Relaxed structures: La2ZnTiO6

Biaxial strain was applied to La2ZnTiO6 in the (0001) plane. Positive strain is tensile. The atoms and the rest of the lattice relaxed, so that the only stress is the imposed one.

La2ZnTiO6 (R-3), relaxed in PBEsol (VASP):
{"group": "R-3", "cell": {"a": 5.606, "c": 13.341}, "sites": [["La", "6c", 0, 0, 0.2502], ["O", "18f", 0.0139, 0.4291, 0.7488], ["Ti", "3a", 0, 0, 0], ["Zn", "3b", 0, 0, 0.5]]}

La2ZnTiO6 (R-3), -1% biaxial strain in the (0001) plane, relaxed in PBEsol (VASP):
{"group": "R-3", "cell": {"a": 5.55, "c": 13.454}, "sites": [["La", "6c", 0, 0, 0.2504], ["O", "18f", 0.0122, 0.4306, 0.7483], ["Ti", "3a", 0, 0, 0], ["Zn", "3b", 0, 0, 0.5]]}

La2ZnTiO6 (R-3), -2% biaxial strain in the (0001) plane, relaxed in PBEsol (VASP):
{"group": "R-3", "cell": {"a": 5.493, "c": 13.575}, "sites": [["La", "6c", 0, 0, 0.2504], ["O", "18f", 0.0104, 0.4323, 0.7479], ["Ti", "3a", 0, 0, 0], ["Zn", "3b", 0, 0, 0.5]]}

La2ZnTiO6 (R-3), -3% biaxial strain in the (0001) plane, relaxed in PBEsol (VASP):
{"group": "R-3", "cell": {"a": 5.437, "c": 13.706}, "sites": [["La", "6c", 0, 0, 0.2505], ["O", "18f", 0.0087, 0.4342, 0.7474], ["Ti", "3a", 0, 0, 0], ["Zn", "3b", 0, 0, 0.5]]}

La2ZnTiO6 (R-3), -3% biaxial strain in the (0001) plane, other dimensions held, relaxed in PBEsol (VASP):
{"group": "R-3", "cell": {"a": 5.437, "c": 13.341}, "sites": [["La", "6c", 0, 0, 0.2505], ["O", "18f", 0.0095, 0.434, 0.7483], ["Ti", "3a", 0, 0, 0], ["Zn", "3b", 0, 0, 0.5]]}
